Relaxed structures: SnWO5

In SnWO5 at 8 GPa, every Sn atom was replaced by Si, Hf or Pb. Each began in the structure of SnWO5, and the atoms and the lattice relaxed at 8 GPa within its symmetry.

SnWO5 (Pmm2), at 8 GPa, relaxed in LDA (SIESTA):
{"group": "Pmm2", "cell": {"a": 3.77, "b": 13.121, "c": 3.729}, "sites": [["O", "1a", 0, 0, 0.8833], ["O", "1d", 0.5, 0.5, 0.01], ["O", "2g", 0, 0.1863, 0.5197], ["O", "2g", 0, 0.3499, 0.006], ["O", "2h", 0.5, 0.2114, 0.0141], ["O", "2h", 0.5, 0.3624, 0.5015], ["Sn", "2g", 0, 0.1418, 0.0247], ["W", "2h", 0.5, 0.3574, 0.9875]]}

SiWO5 (Pmmm), at 8 GPa, relaxed in r2SCAN (VASP):
{"group": "Pmmm", "cell": {"a": 3.586, "b": 3.665, "c": 11.923}, "sites": [["O", "1a", 0, 0, 0], ["O", "1g", 0, 0.5, 0.5], ["O", "2q", 0, 0, 0.3083], ["O", "2r", 0, 0.5, 0.1761], ["O", "2s", 0.5, 0, 0.1513], ["O", "2t", 0.5, 0.5, 0.3597], ["Si", "2q", 0, 0, 0.1337], ["W", "2r", 0, 0.5, 0.3401]]}

SiWO5 (Pmmm), at 8 GPa, relaxed in PBEsol (VASP):
{"group": "Pmmm", "cell": {"a": 3.595, "b": 3.662, "c": 11.908}, "sites": [["O", "1a", 0, 0, 0], ["O", "1g", 0, 0.5, 0.5], ["O", "2q", 0, 0, 0.3063], ["O", "2r", 0, 0.5, 0.1757], ["O", "2s", 0.5, 0, 0.1505], ["O", "2t", 0.5, 0.5, 0.3593], ["Si", "2q", 0, 0, 0.1347], ["W", "2r", 0, 0.5, 0.3403]]}

SiWO5 (Pmmm), at 8 GPa, relaxed in LDA (SIESTA):
{"group": "Pmmm", "cell": {"a": 3.588, "b": 3.6, "c": 11.868}, "sites": [["O", "1a", 0, 0, 0], ["O", "1d", 0.5, 0, 0.5], ["O", "2q", 0, 0, 0.2933], ["O", "2r", 0, 0.5, 0.1456], ["O", "2s", 0.5, 0, 0.1739], ["O", "2t", 0.5, 0.5, 0.3572], ["Si", "2q", 0, 0, 0.1356], ["W", "2s", 0.5, 0, 0.3412]]}

HfWO5 (Pmm2), at 8 GPa, relaxed in r2SCAN (VASP):
{"group": "Pmm2", "cell": {"a": 3.807, "b": 13.01, "c": 3.821}, "sites": [["Hf", "2g", 0, 0.1467, 0.9816], ["O", "1a", 0, 0, 0.9816], ["O", "1d", 0.5, 0.5, 0.9941], ["O", "2g", 0, 0.1785, 0.4834], ["O", "2g", 0, 0.3499, 0.0007], ["O", "2h", 0.5, 0.211, 0.9904], ["O", "2h", 0.5, 0.3609, 0.5092], ["W", "2h", 0.5, 0.3559, 0.0468]]}

HfWO5 (Pmm2), at 8 GPa, relaxed in PBEsol (VASP):
{"group": "Pmm2", "cell": {"a": 3.807, "b": 12.992, "c": 3.805}, "sites": [["Hf", "2g", 0, 0.1469, 0.985], ["O", "1a", 0, 0, 0.9844], ["O", "1d", 0.5, 0.5, 0.9955], ["O", "2g", 0, 0.1805, 0.4863], ["O", "2g", 0, 0.3497, 0.0001], ["O", "2h", 0.5, 0.2099, 0.9914], ["O", "2h", 0.5, 0.3602, 0.5083], ["W", "2h", 0.5, 0.3555, 0.0389]]}

HfWO5 (Pmm2), at 8 GPa, relaxed in LDA (SIESTA):
{"group": "Pmm2", "cell": {"a": 3.79, "b": 12.923, "c": 3.766}, "sites": [["Hf", "2g", 0, 0.1471, 0.9887], ["O", "1a", 0, 0, 0.9878], ["O", "1d", 0.5, 0.5, 0.9953], ["O", "2g", 0, 0.1835, 0.4896], ["O", "2g", 0, 0.349, 0.0018], ["O", "2h", 0.5, 0.209, 0.9924], ["O", "2h", 0.5, 0.3595, 0.5072], ["W", "2h", 0.5, 0.3554, 0.0288]]}

PbWO5 (Pmm2), at 8 GPa, relaxed in r2SCAN (VASP):
{"group": "Pmm2", "cell": {"a": 3.789, "b": 13.519, "c": 3.831}, "sites": [["O", "1a", 0, 0, 0.8411], ["O", "1d", 0.5, 0.5, 0.0169], ["O", "2g", 0, 0.1895, 0.5348], ["O", "2g", 0, 0.3569, 0.0088], ["O", "2h", 0.5, 0.2215, 0.0218], ["O", "2h", 0.5, 0.366, 0.5009], ["Pb", "2g", 0, 0.1406, 0.0433], ["W", "2h", 0.5, 0.3615, 0.9614]]}

PbWO5 (Pmm2), at 8 GPa, relaxed in PBEsol (VASP):
{"group": "Pmm2", "cell": {"a": 3.792, "b": 13.479, "c": 3.809}, "sites": [["O", "1a", 0, 0, 0.8234], ["O", "1d", 0.5, 0.5, 0.0162], ["O", "2g", 0, 0.1917, 0.534], ["O", "2g", 0, 0.3563, 0.0102], ["O", "2h", 0.5, 0.2201, 0.0217], ["O", "2h", 0.5, 0.3655, 0.5019], ["Pb", "2g", 0, 0.1394, 0.0428], ["W", "2h", 0.5, 0.3609, 0.9696]]}

PbWO5 (Pmm2), at 8 GPa, relaxed in LDA (SIESTA):
{"group": "Pmm2", "cell": {"a": 3.78, "b": 13.416, "c": 3.779}, "sites": [["O", "1a", 0, 0, 0.8008], ["O", "1d", 0.5, 0.5, 0.0165], ["O", "2g", 0, 0.1971, 0.5373], ["O", "2g", 0, 0.3561, 0.0103], ["O", "2h", 0.5, 0.22, 0.0222], ["O", "2h", 0.5, 0.3654, 0.5013], ["Pb", "2g", 0, 0.1381, 0.0475], ["W", "2h", 0.5, 0.361, 0.9729]]}
